InAl5N4P2 (R3)

InAl5N4P2 was modelled from InAl5N4As2 (R3; itself made from AlN by substitution) by replacing As by P.

We optimised the atoms and lattice with plane-wave r2SCAN in our DFT code, keeping the symmetry. We then ran the hybrid HSE06 (our DFT code) on the result. For comparison we relaxed it with PBEsol (our DFT code) and the machine-learned potential PET-OMat-S.

Computing times, on virtual CPUs of a shared AMD EPYC server
Method | k-points | One run
r2SCAN (our DFT code) | 6×6×6 | 78 s on 1 CPU
r2SCAN (GPAW) | 6×6×6 | not given
PBEsol (our DFT code) | 6×6×6 | 58 s on 1 CPU
TM (VASP) | 6×6×6 | not given
HSE12 (VASP) | 3×3×3 | not given
HSE06 (our DFT code) | 6×6×6 | 3.1 min on 4 CPUs
PET-OMat-S | n/a | under 1 s on 1 CPU
One run is the wall time to compute the 12-atom cell from scratch, at fixed geometry with those k-points, plus any analysis of its bands, orbitals and charges, which differs between methods.

The formation energy's elemental references include orthorhombic P.

Property | r2SCAN | HSE06 | PBEsol | PET-OMat-S
Band gap (eV) | 1.74 | 2.21 | 1.26 | n/a
Formation energy (eV/atom) | −0.897 | n/a | −0.756 | −0.768
Volume per atom (Å³) | 15.04 | n/a | 15.03 | 15.34
Bulk modulus (GPa) | n/a | n/a | 112 | 108
Harmonic-mean electron mass (m_e) | 0.273 | 0.269 | 0.247 | n/a
Harmonic-mean hole mass (m_e) | 0.78 | 0.73 | 0.74 | n/a

In r2SCAN the gap is indirect; the valence edge is mainly P p.

At 0 K, PBEsol finds no imaginary vibration at the zone centre.

The crystal is trigonal (R3). Its primitive cell in fractional coordinates:
a, b, c = 6.817, 6.817, 6.817 Å; α, β, γ = 51.76°, 51.76°, 51.76°
N 0.9963 0.7639 0.3785
N 0.4845 0.4845 0.4845
N 0.7639 0.3785 0.9963
N 0.3785 0.9963 0.7639
Al 0.1804 0.7935 0.4832
Al 0.7935 0.4832 0.1804
Al 0.0155 0.0155 0.0155
Al 0.4832 0.1804 0.7935
Al 0.7046 0.7046 0.7046
P 0.2105 0.2105 0.2105
P 0.8778 0.8778 0.8778
In 0.3513 0.3513 0.3513

In has 4 N at 2.34 to 2.35 and 1 P at 2.49 Å.